Relaxed structures: NiPtAg4Cu10

A uniaxial stress strained NiPtAg4Cu10 along [001]. Positive strain is tensile. Indices refer to the conventional cell of the ordered crystal (Pm). The atoms and the rest of the lattice relaxed, so that the only stress is the imposed one.

NiPtAg4Cu10 (Pm), -3% uniaxial strain along [001], relaxed in r2SCAN:
{"group": "Pm", "cell": {"a": 4.607, "b": 2.734, "c": 16.634, "beta": 93.6}, "sites": [["Ag", "1a", 0.0048, 0, 0.0086], ["Ag", "1a", 0.2527, 0, 0.7441], ["Ag", "1b", 0.505, 0.5, 0.01], ["Ag", "1b", 0.7506, 0.5, 0.7497], ["Cu", "1a", 0.1243, 0, 0.3715], ["Cu", "1a", 0.3812, 0, 0.1412], ["Cu", "1a", 0.4833, 0, 0.489], ["Cu", "1a", 0.6243, 0, 0.8784], ["Cu", "1a", 0.7517, 0, 0.2568], ["Cu", "1b", 0.0031, 0.5, 0.4866], ["Cu", "1b", 0.1326, 0.5, 0.8771], ["Cu", "1b", 0.2537, 0.5, 0.2563], ["Cu", "1b", 0.6221, 0.5, 0.3732], ["Cu", "1b", 0.8822, 0.5, 0.1413], ["Ni", "1b", 0.3654, 0.5, 0.6084], ["Pt", "1a", 0.8629, 0, 0.6079]]}

NiPtAg4Cu10 (Pm), -3% uniaxial strain along [001], relaxed in PBEsol:
{"group": "Pm", "cell": {"a": 4.586, "b": 2.715, "c": 16.521, "beta": 93.76}, "sites": [["Ag", "1a", 0.0046, 0, 0.0082], ["Ag", "1a", 0.2527, 0, 0.7448], ["Ag", "1b", 0.5047, 0.5, 0.0094], ["Ag", "1b", 0.7506, 0.5, 0.7497], ["Cu", "1a", 0.1242, 0, 0.3715], ["Cu", "1a", 0.3808, 0, 0.1402], ["Cu", "1a", 0.4841, 0, 0.4896], ["Cu", "1a", 0.6248, 0, 0.8783], ["Cu", "1a", 0.7514, 0, 0.2563], ["Cu", "1b", 0.0025, 0.5, 0.4871], ["Cu", "1b", 0.132, 0.5, 0.8772], ["Cu", "1b", 0.2533, 0.5, 0.2558], ["Cu", "1b", 0.6219, 0.5, 0.3732], ["Cu", "1b", 0.8816, 0.5, 0.1403], ["Ni", "1b", 0.3664, 0.5, 0.6096], ["Pt", "1a", 0.8642, 0, 0.6089]]}

NiPtAg4Cu10 (Pm), -1.5% uniaxial strain along [001], relaxed in r2SCAN:
{"group": "Pm", "cell": {"a": 4.599, "b": 2.712, "c": 16.891, "beta": 94.01}, "sites": [["Ag", "1a", 0.005, 0, 0.0086], ["Ag", "1a", 0.2535, 0, 0.7439], ["Ag", "1b", 0.5052, 0.5, 0.0099], ["Ag", "1b", 0.7519, 0.5, 0.7495], ["Cu", "1a", 0.1235, 0, 0.3718], ["Cu", "1a", 0.3805, 0, 0.1413], ["Cu", "1a", 0.4844, 0, 0.489], ["Cu", "1a", 0.6254, 0, 0.8782], ["Cu", "1a", 0.7511, 0, 0.2568], ["Cu", "1b", 0.0018, 0.5, 0.4869], ["Cu", "1b", 0.1329, 0.5, 0.8771], ["Cu", "1b", 0.2525, 0.5, 0.2564], ["Cu", "1b", 0.6216, 0.5, 0.3731], ["Cu", "1b", 0.8815, 0.5, 0.1414], ["Ni", "1b", 0.3657, 0.5, 0.6081], ["Pt", "1a", 0.8634, 0, 0.608]]}

NiPtAg4Cu10 (Pm), -1.5% uniaxial strain along [001], relaxed in PBEsol:
{"group": "Pm", "cell": {"a": 4.577, "b": 2.694, "c": 16.776, "beta": 94.13}, "sites": [["Ag", "1a", 0.0046, 0, 0.0082], ["Ag", "1a", 0.2533, 0, 0.7446], ["Ag", "1b", 0.5048, 0.5, 0.0093], ["Ag", "1b", 0.7517, 0.5, 0.7494], ["Cu", "1a", 0.1236, 0, 0.3718], ["Cu", "1a", 0.3802, 0, 0.1403], ["Cu", "1a", 0.4853, 0, 0.4896], ["Cu", "1a", 0.6258, 0, 0.878], ["Cu", "1a", 0.751, 0, 0.2564], ["Cu", "1b", 0.0014, 0.5, 0.4874], ["Cu", "1b", 0.1322, 0.5, 0.8771], ["Cu", "1b", 0.2523, 0.5, 0.256], ["Cu", "1b", 0.6216, 0.5, 0.3731], ["Cu", "1b", 0.8809, 0.5, 0.1404], ["Ni", "1b", 0.3666, 0.5, 0.6094], ["Pt", "1a", 0.8647, 0, 0.609]]}

NiPtAg4Cu10 (Pm), +1.5% uniaxial strain along [001], relaxed in r2SCAN:
{"group": "Pm", "cell": {"a": 4.585, "b": 2.677, "c": 17.405, "beta": 94.95}, "sites": [["Ag", "1a", 0.005, 0, 0.0088], ["Ag", "1a", 0.256, 0, 0.7433], ["Ag", "1b", 0.5053, 0.5, 0.01], ["Ag", "1b", 0.7555, 0.5, 0.7489], ["Cu", "1a", 0.1215, 0, 0.3723], ["Cu", "1a", 0.3779, 0, 0.1419], ["Cu", "1a", 0.4862, 0, 0.4888], ["Cu", "1a", 0.6278, 0, 0.8777], ["Cu", "1a", 0.749, 0, 0.2571], ["Cu", "1b", 0.1338, 0.5, 0.877], ["Cu", "1b", 0.2497, 0.5, 0.2569], ["Cu", "1b", 0.6203, 0.5, 0.3731], ["Cu", "1b", 0.8788, 0.5, 0.1419], ["Cu", "1b", 0.9999, 0.5, 0.4873], ["Ni", "1b", 0.3675, 0.5, 0.6074], ["Pt", "1a", 0.8655, 0, 0.6077]]}

NiPtAg4Cu10 (Pm), +1.5% uniaxial strain along [001], relaxed in PBEsol:
{"group": "Pm", "cell": {"a": 4.562, "b": 2.66, "c": 17.287, "beta": 95.01}, "sites": [["Ag", "1a", 0.0045, 0, 0.0083], ["Ag", "1a", 0.2553, 0, 0.7442], ["Ag", "1b", 0.5048, 0.5, 0.0092], ["Ag", "1b", 0.7545, 0.5, 0.7488], ["Cu", "1a", 0.122, 0, 0.3724], ["Cu", "1a", 0.3778, 0, 0.1407], ["Cu", "1a", 0.4873, 0, 0.4895], ["Cu", "1a", 0.6277, 0, 0.8775], ["Cu", "1a", 0.7491, 0, 0.2566], ["Cu", "1b", 0.1326, 0.5, 0.8769], ["Cu", "1b", 0.2497, 0.5, 0.2563], ["Cu", "1b", 0.6207, 0.5, 0.3731], ["Cu", "1b", 0.8785, 0.5, 0.1407], ["Cu", "1b", 0, 0.5, 0.4879], ["Ni", "1b", 0.3685, 0.5, 0.6089], ["Pt", "1a", 0.8669, 0, 0.6089]]}

NiPtAg4Cu10 (Pm), +3% uniaxial strain along [001], relaxed in r2SCAN:
{"group": "Pm", "cell": {"a": 4.578, "b": 2.663, "c": 17.663, "beta": 95.42}, "sites": [["Ag", "1a", 0.0045, 0, 0.0089], ["Ag", "1a", 0.2578, 0, 0.7427], ["Ag", "1b", 0.5049, 0.5, 0.0101], ["Ag", "1b", 0.7579, 0.5, 0.7486], ["Cu", "1a", 0.1207, 0, 0.3726], ["Cu", "1a", 0.3761, 0, 0.1424], ["Cu", "1a", 0.4871, 0, 0.4886], ["Cu", "1a", 0.6288, 0, 0.8774], ["Cu", "1a", 0.7479, 0, 0.2574], ["Cu", "1b", 0.1345, 0.5, 0.8769], ["Cu", "1b", 0.2482, 0.5, 0.2572], ["Cu", "1b", 0.6198, 0.5, 0.3731], ["Cu", "1b", 0.8769, 0.5, 0.1424], ["Cu", "1b", 0.9993, 0.5, 0.4874], ["Ni", "1b", 0.3688, 0.5, 0.6069], ["Pt", "1a", 0.8669, 0, 0.6074]]}

NiPtAg4Cu10 (Pm), +3% uniaxial strain along [001], relaxed in PBEsol:
{"group": "Pm", "cell": {"a": 4.555, "b": 2.646, "c": 17.543, "beta": 95.47}, "sites": [["Ag", "1a", 0.004, 0, 0.0084], ["Ag", "1a", 0.2566, 0, 0.7439], ["Ag", "1b", 0.5043, 0.5, 0.0092], ["Ag", "1b", 0.7561, 0.5, 0.7483], ["Cu", "1a", 0.1214, 0, 0.3727], ["Cu", "1a", 0.3762, 0, 0.141], ["Cu", "1a", 0.4884, 0, 0.4895], ["Cu", "1a", 0.6285, 0, 0.8771], ["Cu", "1a", 0.7481, 0, 0.2568], ["Cu", "1b", 0.1327, 0.5, 0.8768], ["Cu", "1b", 0.2484, 0.5, 0.2566], ["Cu", "1b", 0.6203, 0.5, 0.3732], ["Cu", "1b", 0.8767, 0.5, 0.141], ["Cu", "1b", 0.9997, 0.5, 0.4882], ["Ni", "1b", 0.3701, 0.5, 0.6086], ["Pt", "1a", 0.8685, 0, 0.6087]]}

NiPtAg4Cu10 (Pm), +3% uniaxial strain along [001], other dimensions held, relaxed in r2SCAN:
{"group": "Pm", "cell": {"a": 4.593, "b": 2.693, "c": 17.663, "beta": 94.62}, "sites": [["Ag", "1a", 0.0062, 0, 0.0086], ["Ag", "1a", 0.2567, 0, 0.7417], ["Ag", "1b", 0.5067, 0.5, 0.0104], ["Ag", "1b", 0.757, 0.5, 0.7492], ["Cu", "1a", 0.1207, 0, 0.3727], ["Cu", "1a", 0.3786, 0, 0.1426], ["Cu", "1a", 0.4857, 0, 0.4887], ["Cu", "1a", 0.6285, 0, 0.8776], ["Cu", "1a", 0.7494, 0, 0.2575], ["Cu", "1b", 0.1357, 0.5, 0.8766], ["Cu", "1b", 0.2496, 0.5, 0.2574], ["Cu", "1b", 0.6197, 0.5, 0.3732], ["Cu", "1b", 0.8798, 0.5, 0.1425], ["Cu", "1b", 0.9979, 0.5, 0.4875], ["Ni", "1b", 0.3652, 0.5, 0.6065], ["Pt", "1a", 0.8627, 0, 0.6074]]}

NiPtAg4Cu10 (Pm), +3% uniaxial strain along [001], other dimensions held, relaxed in PBEsol:
{"group": "Pm", "cell": {"a": 4.57, "b": 2.676, "c": 17.542, "beta": 94.69}, "sites": [["Ag", "1a", 0.0054, 0, 0.0082], ["Ag", "1a", 0.2554, 0, 0.7431], ["Ag", "1b", 0.5057, 0.5, 0.0094], ["Ag", "1b", 0.7552, 0.5, 0.7487], ["Cu", "1a", 0.1215, 0, 0.3728], ["Cu", "1a", 0.3784, 0, 0.1412], ["Cu", "1a", 0.4872, 0, 0.4896], ["Cu", "1a", 0.6283, 0, 0.8772], ["Cu", "1a", 0.7494, 0, 0.2569], ["Cu", "1b", 0.1336, 0.5, 0.8766], ["Cu", "1b", 0.2497, 0.5, 0.2567], ["Cu", "1b", 0.6203, 0.5, 0.3733], ["Cu", "1b", 0.8792, 0.5, 0.1411], ["Cu", "1b", 0.9985, 0.5, 0.4883], ["Ni", "1b", 0.367, 0.5, 0.6083], ["Pt", "1a", 0.8652, 0, 0.6086]]}
